Relaxed structures: Ag2Ta2S3Te3

In Ag2Ta2S3Te3, one Ag atom in 6 was replaced by Zn, Cd or Pb. All runs used one cell of 30 atoms, in which the atoms and the lattice relaxed.

Zn substituting for Ag in Ag2Ta2S3Te3 (Amm2), 1 in 6, relaxed in PBE (VASP):
30
Lattice="8.4178 0 -0.0492 0.0447 5.3828 -7.4206 -0.0447 5.3828 7.4206" pbc="T T T"
Te 8.409 5.383 -6.141
Te 5.751 3.576 -4.959
Te 5.751 7.19 -4.959
Te 2.669 3.577 -4.942
Te 2.669 7.189 -4.942
Ta 8.433 3.568 -3.75
Ta 8.433 7.198 -3.75
Ta 4.216 5.383 -3.339
S 1.495 5.383 -2.627
S 6.961 5.383 -2.641
S 4.188 3.626 -1.539
S 4.188 7.139 -1.539
Ag 2.187 3.782 -0.115
Ag 6.125 3.807 -0.074
Ag 2.187 6.984 -0.115
Ag 6.125 6.959 -0.074
Te 8.386 3.616 1.422
Te 8.386 7.149 1.422
Te 5.714 5.383 2.543
Te 2.641 5.383 2.57
Ta -0.018 5.383 3.756
Ta 4.183 3.557 4.146
Ta 4.183 7.209 4.146
S 1.438 3.581 4.877
S 6.871 3.582 4.883
S 1.438 7.184 4.877
S 6.871 7.184 4.883
S 4.276 5.383 5.94
Zn 6.562 5.383 6.649
Ag 2.295 5.383 7.397

Cd substituting for Ag in Ag2Ta2S3Te3 (Amm2), 1 in 6, relaxed in PBE (VASP):
30
Lattice="8.4356 0 0.0195 -0.0175 5.3798 -7.5089 0.0175 5.3798 7.5089" pbc="T T T"
Te 0.041 5.38 -6.019
Te 2.658 3.579 -4.955
Te 5.742 3.592 -4.957
Te 2.658 7.181 -4.955
Te 5.742 7.168 -4.957
Ta 8.419 3.572 -3.722
Ta 8.419 7.187 -3.722
Ta 4.194 5.38 -3.326
S 1.455 5.38 -2.621
S 6.935 5.38 -2.602
S 4.206 3.605 -1.538
S 4.206 7.155 -1.538
Ag 2.24 3.752 -0.078
Ag 6.194 3.81 -0.085
Ag 6.194 6.949 -0.085
Ag 2.24 7.008 -0.078
Te 8.433 3.602 1.491
Te 8.433 7.158 1.491
Te 2.675 5.38 2.59
Te 5.754 5.38 2.586
Ta 8.437 5.38 3.781
Ta 4.215 3.555 4.195
Ta 4.215 7.205 4.195
S 1.455 3.584 4.91
S 6.916 3.585 4.932
S 1.455 7.176 4.91
S 6.916 7.174 4.932
S 4.197 5.38 5.95
Cd 6.453 5.38 7.114
Ag 2.341 5.38 7.508

Pb substituting for Ag in Ag2Ta2S3Te3 (Amm2), 1 in 6, relaxed in PBE (VASP):
30
Lattice="8.4637 0 0.1571 -0.1419 5.3552 -7.6778 0.1419 5.3552 7.6778" pbc="T T T"
Ag 2.196 5.355 -7.536
Te -0.007 5.355 -5.976
Te 2.613 3.572 -4.956
Te 2.613 7.138 -4.956
Te 5.709 3.605 -4.926
Te 5.709 7.106 -4.926
Ta -0.067 3.572 -3.777
Ta -0.067 7.138 -3.777
Ta 4.136 5.355 -3.259
S 1.375 5.355 -2.606
S 6.868 5.355 -2.484
S 4.211 3.535 -1.519
S 4.211 7.176 -1.519
Ag 2.331 3.445 0.028
Ag 6.277 3.828 -0.047
Ag 6.277 6.882 -0.047
Ag 2.331 7.265 0.028
Te 0.043 3.539 1.498
Te 0.043 7.172 1.498
Te 2.747 5.355 2.609
Te 5.831 5.355 2.681
Ta 8.525 5.355 3.921
Ta 4.263 3.573 4.315
Ta 4.263 7.137 4.315
S 1.498 3.589 4.99
S 1.498 7.121 4.99
S 6.976 3.6 5.061
S 6.976 7.11 5.061
S 4.1 5.355 6.046
Pb 6.55 5.355 7.314
